Computed properties of ScTiRe4 (F-43m)

This crystal was derived from ScTiMn4 (F-43m) by replacing Mn by Re.

How was it computed?
Structure relaxed by r2SCAN in our DFT code. Also run on that structure: the hybrid HSE06 (VASP). Relaxed separately: PBEsol (our DFT code) and the machine-learned potential PET-OMat-S.

Computing times, on virtual CPUs of a shared AMD EPYC server
Method | k-points | One run
r2SCAN (our DFT code) | 10×10×10 | 40 s on 1 CPU
r2SCAN (VASP) | 10×10×10 | not given
PBEsol (our DFT code) | 10×10×10 | 33 s on 1 CPU
r2SCAN+rVV10 (our DFT code) | 10×10×10 | 30 s on 1 CPU
MS1 (VASP) | 10×10×10 | not given
HSE06 (VASP) | 8×8×8 | not given
PET-OMat-S | n/a | 1 s on 1 CPU
One run is the wall time to compute the 6-atom cell from scratch, at fixed geometry with those k-points, plus any analysis of its bands, orbitals and charges, which differs between methods. HSE06 (VASP) takes its exact exchange from every second k-point along each axis.

HSE06 tends to make a metal's bands too wide and its moments too large, so a GGA is often nearer to measurement. The density of states is a broadened average over interpolated bands, and can be 20% or more from the value at the Fermi level itself.

Where are the atoms?
The crystal is cubic, F-43m (No. 216), with a = 7.364 Å. Its sites are Sc 4a (0, 0, 0); Ti 4c (1/4, 1/4, 1/4); Re 16e (0.125, 0.125, 0.625).

What does the calculation predict?
Property | r2SCAN | HSE06 | PBEsol | PET-OMat-S
Formation energy (eV/atom) | −0.277 | n/a | −0.206 | −0.223
Volume per atom (Å³) | 16.64 | n/a | 16.39 | 16.92
Bulk modulus (GPa) | n/a | n/a | 256 | 234
Density of states at E_F (states/eV per atom) | 0.92 | 0.70 | 0.99 | n/a
Shear modulus (GPa) | n/a | n/a | 66 | 44
Debye temperature from elasticity (K) | n/a | n/a | 287 | 236
Highest phonon at Γ (cm⁻¹) | 271 | n/a | 278 | 270

It has no band gap in r2SCAN, and the states at the Fermi level are mainly Re d. It has none in HSE06 either. The hybrid HSE06 in our DFT code has no result, as its electronic state failed the program's own checks.

What is known of its stability?
At 0 K, r2SCAN finds no imaginary vibration at the zone centre.